Relaxed structures: Cd5HgSe4Te2

A uniaxial stress strained Cd5HgSe4Te2 along [11-20]. Positive strain is tensile. Indices refer to the conventional cell of the ordered crystal (P3m1). The atoms and the rest of the lattice relaxed, so that the only stress is the imposed one.

Cd5HgSe4Te2 (P3m1), relaxed in GAM (VASP):
{"group": "P3m1", "cell": {"a": 4.58, "c": 22.505}, "sites": [["Cd", "1a", 0, 0, 0.1705], ["Cd", "1a", 0, 0, 0.4895], ["Cd", "1c", "2/3", "1/3", 0.0112], ["Cd", "1c", "2/3", "1/3", 0.3294], ["Cd", "1c", "2/3", "1/3", 0.6695], ["Hg", "1a", 0, 0, 0.8319], ["Se", "1a", 0, 0, 0.2921], ["Se", "1c", "2/3", "1/3", 0.1328], ["Se", "1c", "2/3", "1/3", 0.4516], ["Se", "1c", "2/3", "1/3", 0.7912], ["Te", "1a", 0, 0, 0.6199], ["Te", "1a", 0, 0, 0.9621]]}

Cd5HgSe4Te2 (P3m1), relaxed in LDA (Quantum ESPRESSO):
{"group": "P3m1", "cell": {"a": 4.354, "c": 21.393}, "sites": [["Cd", "1a", 0, 0, 0.1705], ["Cd", "1a", 0, 0, 0.4889], ["Cd", "1c", "2/3", "1/3", 0.0119], ["Cd", "1c", "2/3", "1/3", 0.3296], ["Cd", "1c", "2/3", "1/3", 0.6701], ["Hg", "1a", 0, 0, 0.8306], ["Se", "1a", 0, 0, 0.2927], ["Se", "1c", "2/3", "1/3", 0.1335], ["Se", "1c", "2/3", "1/3", 0.4519], ["Se", "1c", "2/3", "1/3", 0.7916], ["Te", "1a", 0, 0, 0.6193], ["Te", "1a", 0, 0, 0.9611]]}

Cd5HgSe4Te2 (P3m1), relaxed in rev-vdW-DF2 (CP2K):
{"group": "P3m1", "cell": {"a": 4.487, "c": 22.079}, "sites": [["Cd", "1a", 0, 0, 0.1707], ["Cd", "1a", 0, 0, 0.4887], ["Cd", "1c", "2/3", "1/3", 0.0121], ["Cd", "1c", "2/3", "1/3", 0.3296], ["Cd", "1c", "2/3", "1/3", 0.6702], ["Hg", "1a", 0, 0, 0.8309], ["Se", "1a", 0, 0, 0.2926], ["Se", "1c", "2/3", "1/3", 0.1334], ["Se", "1c", "2/3", "1/3", 0.4516], ["Se", "1c", "2/3", "1/3", 0.7915], ["Te", "1a", 0, 0, 0.6192], ["Te", "1a", 0, 0, 0.9613]]}

Cd5HgSe4Te2 (P3m1), +1.5% uniaxial strain along [11-20], relaxed in r2SCAN (our DFT code):
{"group": "Cm", "cell": {"a": 7.64, "b": 4.511, "c": 21.697, "beta": 90.1}, "sites": [["Cd", "2a", 0.1673, 0.5, 0.3306], ["Cd", "2a", 0.1677, 0.5, 0.6707], ["Cd", "2a", 0.1686, 0.5, 0.9888], ["Cd", "2a", 0.4981, 0.5, 0.5112], ["Cd", "2a", 0.4996, 0.5, 0.8298], ["Hg", "2a", 0.4973, 0.5, 0.1691], ["Se", "2a", 0.0041, 0, 0.7071], ["Se", "2a", 0.1618, 0.5, 0.2082], ["Se", "2a", 0.1622, 0.5, 0.5479], ["Se", "2a", 0.1635, 0.5, 0.8664], ["Te", "2a", 0.0043, 0, 0.3802], ["Te", "2a", 0.0057, 0, 0.0383]]}

Cd5HgSe4Te2 (P3m1), +1.5% uniaxial strain along [11-20], relaxed in PBEsol (our DFT code):
{"group": "Cm", "cell": {"a": 7.561, "b": 4.467, "c": 21.532, "beta": 90.08}, "sites": [["Cd", "2a", 0.1667, 0.5, 0.3302], ["Cd", "2a", 0.1676, 0.5, 0.9887], ["Cd", "2a", 0.168, 0.5, 0.6706], ["Cd", "2a", 0.4982, 0.5, 0.5112], ["Cd", "2a", 0.4994, 0.5, 0.8298], ["Hg", "2a", 0.4985, 0.5, 0.1695], ["Se", "2a", 0.0045, 0, 0.7071], ["Se", "2a", 0.1621, 0.5, 0.5478], ["Se", "2a", 0.1624, 0.5, 0.2081], ["Se", "2a", 0.1632, 0.5, 0.8665], ["Te", "2a", 0.0042, 0, 0.3803], ["Te", "2a", 0.0051, 0, 0.0387]]}

Cd5HgSe4Te2 (P3m1), +1.5% uniaxial strain along [11-20], relaxed in HSE06 (our DFT code):
{"group": "Cm", "cell": {"a": 7.65, "b": 4.514, "c": 21.721, "beta": 90.08}, "sites": [["Cd", "2a", 0.1669, 0.5, 0.3304], ["Cd", "2a", 0.1676, 0.5, 0.6705], ["Cd", "2a", 0.1678, 0.5, 0.9894], ["Cd", "2a", 0.4984, 0.5, 0.5107], ["Cd", "2a", 0.4997, 0.5, 0.83], ["Hg", "2a", 0.4982, 0.5, 0.1692], ["Se", "2a", 0.0037, 0, 0.7072], ["Se", "2a", 0.1626, 0.5, 0.5477], ["Se", "2a", 0.1627, 0.5, 0.2078], ["Se", "2a", 0.1639, 0.5, 0.8669], ["Te", "2a", 0.0038, 0, 0.3798], ["Te", "2a", 0.0047, 0, 0.0387]]}

Cd5HgSe4Te2 (P3m1), +1.5% uniaxial strain along [11-20], relaxed in rev-vdW-DF2 (CP2K):
{"group": "Cm", "cell": {"a": 7.704, "b": 4.554, "c": 22.017, "beta": 90.12}, "sites": [["Cd", "2a", 0.1672, 0.5, 0.33], ["Cd", "2a", 0.1679, 0.5, 0.6706], ["Cd", "2a", 0.1683, 0.5, 0.9881], ["Cd", "2a", 0.4981, 0.5, 0.5115], ["Cd", "2a", 0.4995, 0.5, 0.8295], ["Hg", "2a", 0.4972, 0.5, 0.1694], ["Se", "2a", 0.0045, 0, 0.7072], ["Se", "2a", 0.1613, 0.5, "5/24"], ["Se", "2a", 0.162, 0.5, 0.5481], ["Se", "2a", 0.1633, 0.5, 0.8663], ["Te", "2a", 0.0048, 0, 0.3806], ["Te", "2a", 0.0058, 0, 0.0386]]}

Cd5HgSe4Te2 (P3m1), +3% uniaxial strain along [11-20], relaxed in r2SCAN (our DFT code):
{"group": "Cm", "cell": {"a": 7.581, "b": 4.577, "c": 21.62, "beta": 90.22}, "sites": [["Cd", "2a", 0.1682, 0.5, 0.3309], ["Cd", "2a", 0.1689, 0.5, 0.6709], ["Cd", "2a", 0.1714, 0.5, 0.989], ["Cd", "2a", 0.4957, 0.5, 0.5114], ["Cd", "2a", 0.4989, 0.5, 0.83], ["Hg", "2a", 0.4935, 0.5, 0.1693], ["Se", "2a", 0.0085, 0, 0.7068], ["Se", "2a", 0.1562, 0.5, 0.208], ["Se", "2a", 0.1572, 0.5, 0.5477], ["Se", "2a", 0.1602, 0.5, 0.8661], ["Te", "2a", 0.009, 0, 0.3801], ["Te", "2a", 0.0123, 0, 0.0381]]}

Cd5HgSe4Te2 (P3m1), +3% uniaxial strain along [11-20], relaxed in PBEsol (our DFT code):
{"group": "Cm", "cell": {"a": 7.503, "b": 4.533, "c": 21.453, "beta": 90.18}, "sites": [["Cd", "2a", 0.1677, 0.5, 0.3305], ["Cd", "2a", 0.1695, 0.5, 0.6708], ["Cd", "2a", 0.1695, 0.5, 0.9889], ["Cd", "2a", 0.496, 0.5, 0.5114], ["Cd", "2a", 0.4984, 0.5, 0.83], ["Hg", "2a", 0.496, 0.5, 0.1697], ["Se", "2a", 0.0091, 0, 0.7068], ["Se", "2a", 0.1572, 0.5, 0.5476], ["Se", "2a", 0.1575, 0.5, 0.2079], ["Se", "2a", 0.1595, 0.5, 0.8662], ["Te", "2a", 0.009, 0, 0.3801], ["Te", "2a", 0.0108, 0, 0.0384]]}

Cd5HgSe4Te2 (P3m1), +3% uniaxial strain along [11-20], relaxed in HSE06 (our DFT code):
{"group": "Cm", "cell": {"a": 7.596, "b": 4.581, "c": 21.645, "beta": 90.17}, "sites": [["Cd", "2a", 0.1676, 0.5, 0.3307], ["Cd", "2a", 0.1687, 0.5, 0.6707], ["Cd", "2a", 0.1694, 0.5, 0.9896], ["Cd", "2a", 0.4964, 0.5, 0.5109], ["Cd", "2a", 0.4993, 0.5, 0.8302], ["Hg", "2a", 0.4956, 0.5, 0.1694], ["Se", "2a", 0.0076, 0, 0.707], ["Se", "2a", 0.1582, 0.5, 0.5475], ["Se", "2a", 0.1582, 0.5, 0.2077], ["Se", "2a", 0.161, 0.5, 0.8666], ["Te", "2a", 0.008, 0, 0.3796], ["Te", "2a", 0.0099, 0, 0.0384]]}

Cd5HgSe4Te2 (P3m1), +3% uniaxial strain along [11-20], relaxed in rev-vdW-DF2 (CP2K):
{"group": "Cm", "cell": {"a": 7.641, "b": 4.621, "c": 21.94, "beta": 90.26}, "sites": [["Cd", "2a", 0.1684, 0.5, 0.3303], ["Cd", "2a", 0.1689, 0.5, 0.6707], ["Cd", "2a", 0.1716, 0.5, 0.9883], ["Cd", "2a", 0.4952, 0.5, 0.5116], ["Cd", "2a", 0.4989, 0.5, 0.8296], ["Hg", "2a", 0.4934, 0.5, 0.1697], ["Se", "2a", 0.0088, 0, 0.707], ["Se", "2a", 0.1552, 0.5, 0.2082], ["Se", "2a", 0.1565, 0.5, 0.5479], ["Se", "2a", 0.16, 0.5, 0.8662], ["Te", "2a", 0.01, 0, 0.3804], ["Te", "2a", 0.013, 0, 0.0384]]}

Cd5HgSe4Te2 (P3m1), +4.5% uniaxial strain along [11-20], relaxed in r2SCAN (our DFT code):
{"group": "Cm", "cell": {"a": 7.519, "b": 4.644, "c": 21.536, "beta": 90.37}, "sites": [["Cd", "2a", 0.1688, 0.5, 0.3311], ["Cd", "2a", 0.1706, 0.5, 0.6711], ["Cd", "2a", 0.1755, 0.5, 0.9893], ["Cd", "2a", 0.4927, 0.5, 0.5116], ["Cd", "2a", 0.4987, 0.5, 0.8301], ["Hg", "2a", 0.488, 0.5, 0.1693], ["Se", "2a", 0.0133, 0, 0.7067], ["Se", "2a", 0.1495, 0.5, 0.2078], ["Se", "2a", 0.1516, 0.5, 0.5475], ["Se", "2a", 0.1573, 0.5, 0.8659], ["Te", "2a", 0.0137, 0, 0.3799], ["Te", "2a", 0.0204, 0, 0.038]]}

Cd5HgSe4Te2 (P3m1), +4.5% uniaxial strain along [11-20], relaxed in PBEsol (our DFT code):
{"group": "Cm", "cell": {"a": 7.444, "b": 4.599, "c": 21.369, "beta": 90.29}, "sites": [["Cd", "2a", 0.1686, 0.5, 0.3308], ["Cd", "2a", 0.1712, 0.5, 0.671], ["Cd", "2a", 0.1721, 0.5, 0.9891], ["Cd", "2a", 0.4932, 0.5, 0.5117], ["Cd", "2a", 0.4975, 0.5, 0.8301], ["Hg", "2a", 0.4928, 0.5, 0.1699], ["Se", "2a", 0.014, 0, 0.7066], ["Se", "2a", 0.1517, 0.5, 0.5474], ["Se", "2a", 0.152, 0.5, 0.2077], ["Se", "2a", 0.1558, 0.5, 0.866], ["Te", "2a", 0.0138, 0, 0.3799], ["Te", "2a", 0.0173, 0, 0.0382]]}

Cd5HgSe4Te2 (P3m1), +4.5% uniaxial strain along [11-20], relaxed in GAM (VASP):
{"group": "Cm", "cell": {"a": 7.772, "b": 4.786, "c": 22.295, "beta": 90.12}, "sites": [["Cd", "2a", 0.167, 0.5, 0.3311], ["Cd", "2a", 0.1708, 0.5, 0.671], ["Cd", "2a", 0.1709, 0.5, 0.9894], ["Cd", "2a", 0.495, 0.5, 0.511], ["Cd", "2a", 0.4989, 0.5, 0.8299], ["Hg", "2a", 0.493, 0.5, 0.1686], ["Se", "2a", 0.0111, 0, 0.7074], ["Se", "2a", 0.1547, 0.5, 0.2084], ["Se", "2a", 0.1555, 0.5, 0.548], ["Se", "2a", 0.1592, 0.5, 0.8667], ["Te", "2a", 0.0102, 0, 0.3796], ["Te", "2a", 0.0138, 0, 0.0373]]}

Cd5HgSe4Te2 (P3m1), +4.5% uniaxial strain along [11-20], relaxed in LDA (Quantum ESPRESSO):
{"group": "Cm", "cell": {"a": 7.36, "b": 4.55, "c": 21.16, "beta": 90.33}, "sites": [["Cd", "2a", 0.1682, 0.5, 0.3307], ["Cd", "2a", 0.1711, 0.5, 0.6711], ["Cd", "2a", 0.1733, 0.5, 0.9887], ["Cd", "2a", 0.4923, 0.5, 0.5119], ["Cd", "2a", 0.498, 0.5, 0.8301], ["Hg", "2a", 0.4925, 0.5, 0.1701], ["Se", "2a", 0.0143, 0, 0.7065], ["Se", "2a", 0.1506, 0.5, 0.5475], ["Se", "2a", 0.1511, 0.5, 0.2077], ["Se", "2a", 0.156, 0.5, 0.8657], ["Te", "2a", 0.0137, 0, 0.3801], ["Te", "2a", 0.0188, 0, 0.0382]]}

Cd5HgSe4Te2 (P3m1), +4.5% uniaxial strain along [11-20], relaxed in HSE06 (our DFT code):
{"group": "Cm", "cell": {"a": 7.54, "b": 4.648, "c": 21.566, "beta": 90.26}, "sites": [["Cd", "2a", 0.1679, 0.5, 0.331], ["Cd", "2a", 0.1702, 0.5, 0.6708], ["Cd", "2a", 0.1717, 0.5, 0.9898], ["Cd", "2a", 0.494, 0.5, 0.5111], ["Cd", "2a", 0.4992, 0.5, 0.8303], ["Hg", "2a", 0.4922, 0.5, 0.1695], ["Se", "2a", 0.012, 0, 0.7068], ["Se", "2a", 0.1532, 0.5, 0.2075], ["Se", "2a", 0.1535, 0.5, 0.5473], ["Se", "2a", 0.1584, 0.5, 0.8664], ["Te", "2a", 0.012, 0, 0.3794], ["Te", "2a", 0.0158, 0, 0.0382]]}

Cd5HgSe4Te2 (P3m1), +4.5% uniaxial strain along [11-20], relaxed in rev-vdW-DF2 (CP2K):
{"group": "Cm", "cell": {"a": 7.575, "b": 4.689, "c": 21.855, "beta": 90.44}, "sites": [["Cd", "2a", 0.1696, 0.5, 0.3305], ["Cd", "2a", 0.1704, 0.5, 0.6708], ["Cd", "2a", 0.1768, 0.5, 0.9886], ["Cd", "2a", 0.4908, 0.5, 0.5117], ["Cd", "2a", 0.4984, 0.5, 0.8297], ["Hg", "2a", 0.4883, 0.5, 0.1698], ["Se", "2a", 0.0137, 0, 0.7067], ["Se", "2a", 0.148, 0.5, 0.208], ["Se", "2a", 0.1496, 0.5, 0.5477], ["Se", "2a", 0.1569, 0.5, 0.866], ["Te", "2a", 0.0152, 0, 0.3803], ["Te", "2a", 0.0222, 0, 0.0384]]}

Cd5HgSe4Te2 (P3m1), +4.5% uniaxial strain along [11-20], other dimensions held, relaxed in r2SCAN (our DFT code):
{"group": "Cm", "cell": {"a": 7.697, "b": 4.644, "c": 21.771, "beta": 90.0}, "sites": [["Cd", "2a", 0.1674, 0.5, 0.6687], ["Cd", "2a", 0.1693, 0.5, 0.329], ["Cd", "2a", 0.1701, 0.5, 0.0105], ["Cd", "2a", 0.497, 0.5, 0.4885], ["Cd", "2a", 0.4992, 0.5, 0.1699], ["Hg", "2a", 0.4941, 0.5, 0.8306], ["Se", "2a", 0.0077, 0, 0.2932], ["Se", "2a", 0.1577, 0.5, 0.792], ["Se", "2a", 0.1589, 0.5, 0.4524], ["Se", "2a", 0.1611, 0.5, 0.1338], ["Te", "2a", 0.0073, 0, 0.6205], ["Te", "2a", 0.0101, 0, 0.9624]]}

Cd5HgSe4Te2 (P3m1), +4.5% uniaxial strain along [11-20], other dimensions held, relaxed in PBEsol (our DFT code):
{"group": "Cm", "cell": {"a": 7.623, "b": 4.599, "c": 21.6, "beta": 90.0}, "sites": [["Cd", "2a", 0.1665, 0.5, 0.6691], ["Cd", "2a", 0.1692, 0.5, 0.0106], ["Cd", "2a", 0.1694, 0.5, 0.3291], ["Cd", "2a", 0.4967, 0.5, 0.4886], ["Cd", "2a", 0.4992, 0.5, 0.1699], ["Hg", "2a", 0.4966, 0.5, 0.8301], ["Se", "2a", 0.0078, 0, 0.2933], ["Se", "2a", 0.1585, 0.5, 0.4526], ["Se", "2a", 0.1587, 0.5, 0.7922], ["Se", "2a", 0.1609, 0.5, 0.1337], ["Te", "2a", 0.0068, 0, 0.6205], ["Te", "2a", 0.0095, 0, 0.962]]}

Cd5HgSe4Te2 (P3m1), +4.5% uniaxial strain along [11-20], other dimensions held, relaxed in HSE06 (our DFT code):
{"group": "Cm", "cell": {"a": 7.704, "b": 4.648, "c": 21.794, "beta": 90.0}, "sites": [["Cd", "2a", 0.1676, 0.5, 0.6689], ["Cd", "2a", 0.169, 0.5, 0.3293], ["Cd", "2a", 0.1694, 0.5, 0.01], ["Cd", "2a", 0.4968, 0.5, 0.4891], ["Cd", "2a", 0.4992, 0.5, 0.1698], ["Hg", "2a", 0.4954, 0.5, 0.8306], ["Se", "2a", 0.007, 0, 0.293], ["Se", "2a", 0.1588, 0.5, 0.7923], ["Se", "2a", 0.1591, 0.5, 0.4526], ["Se", "2a", 0.1613, 0.5, 0.1332], ["Te", "2a", 0.0074, 0, 0.6209], ["Te", "2a", 0.0092, 0, 0.962]]}

Cd5HgSe4Te2 (P3m1), +4.5% uniaxial strain along [11-20], other dimensions held, relaxed in rev-vdW-DF2 (CP2K):
{"group": "Cm", "cell": {"a": 7.771, "b": 4.689, "c": 22.079, "beta": 90.0}, "sites": [["Cd", "2a", 0.1681, 0.5, 0.6693], ["Cd", "2a", 0.169, 0.5, 0.3292], ["Cd", "2a", 0.1698, 0.5, 0.0113], ["Cd", "2a", 0.4975, 0.5, 0.4882], ["Cd", "2a", 0.4989, 0.5, 0.1703], ["Hg", "2a", 0.4945, 0.5, 0.83], ["Se", "2a", 0.0075, 0, 0.2932], ["Se", "2a", 0.1569, 0.5, 0.7919], ["Se", "2a", 0.1592, 0.5, 0.4523], ["Se", "2a", 0.1606, 0.5, 0.1339], ["Te", "2a", 0.0082, 0, 0.6201], ["Te", "2a", 0.0099, 0, 0.9621]]}
